Relaxed structures: Na6CdCl8

In Na6CdCl8, every Na atom was replaced by Li, K or Cu. Each began in the structure of Na6CdCl8, and the atoms and the lattice relaxed within its symmetry.

Na6CdCl8 (Fm-3m), relaxed in PBE (Quantum ESPRESSO):
{"group": "Fm-3m", "cell": {"a": 11.407}, "sites": [["Cd", "4a", 0, 0, 0], ["Cl", "8c", 0.25, 0.25, 0.25], ["Cl", "24e", 0, 0, 0.2346], ["Na", "24d", 0, 0.25, 0.25]]}
